Orthorhombic La2ZnCd from first principles

La2ZnCd was built from La2ZnIn (Pmm2) by replacing In by Cd.

r2SCAN: meta-GGA DFT (our DFT code), gave the structure
HSE06: hybrid DFT (our DFT code), relaxed for itself

Computing times, on virtual CPUs of a shared AMD EPYC server
Method | k-points | One run
r2SCAN (our DFT code) | 9×7×6 | 48 s on 1 CPU
r2SCAN+rVV10 (our DFT code) | 9×7×6 | 33 s on 1 CPU
HSE06 (our DFT code) | 7×6×5 | 1.9 min on 2 CPUs
One run is the wall time to compute the 4-atom cell from scratch, at fixed geometry with those k-points, plus any analysis of its bands, orbitals and charges, which differs between methods.

The plasma energy is the unscreened one, from the bands' slopes on the Fermi surface, which was sampled on a fine grid of its own, and not on the k-mesh. It is not the plasmon's energy, which is shifted by transitions between bands. Among metals that have been measured, Drude fits to optical data mostly come within 10% of such values for simple and noble metals. They are up to about 40% lower for transition metals and their compounds, and lower still for strongly correlated ones. The mean over directions is a root mean square. The product ρλ of resistivity and mean free path follows from the Fermi surface alone, which was sampled on a fine grid of its own, and not on the k-mesh. It assumes one mean free path λ for all electrons, and gives neither ρ nor λ by itself. The smaller it is, the less resistivity a thin film's or wire's surfaces add. As a guide to real films it is rough: among metals that have been measured, fits to resistivity against thickness match it for some, and are larger for most, at times tenfold. The mean over directions is a harmonic one. HSE06 tends to make a metal's bands too wide and its moments too large, so a GGA is often nearer to measurement.

The crystal is orthorhombic (Pmm2). Its primitive cell in POSCAR format:
La2ZnCd
1.0
3.7822 0 0
0 5.2812 0
0 0 5.5637
Zn Cd La
1 1 2
Direct
0.5 0 0.5464
0.5 0.5 0.9179
0 0 0.0278
0 0.5 0.4412

Property | r2SCAN | HSE06
Formation energy (eV/atom) | −0.333 | −0.343
Volume per atom (Å³) | 27.78 | 28.97
Drude plasma energy (mean over directions), in eV | 3.71 | n/a
Resistivity times mean free path, ρλ (mean over directions), in 10⁻¹⁶ Ω m² | 15.3 | n/a

It has no band gap in r2SCAN, and the states at the Fermi level are mainly La d. It has none in HSE06 either. SOGGA in the program VASP disagrees on the volume per atom, giving 25.45 Å³. MS0 in the program VASP has no result, as its relaxation didn't settle in 14 steps.

At 0 K, PBEsol in our DFT code finds an imaginary vibration in a supercell of 64 atoms, which may only come from too few k-points.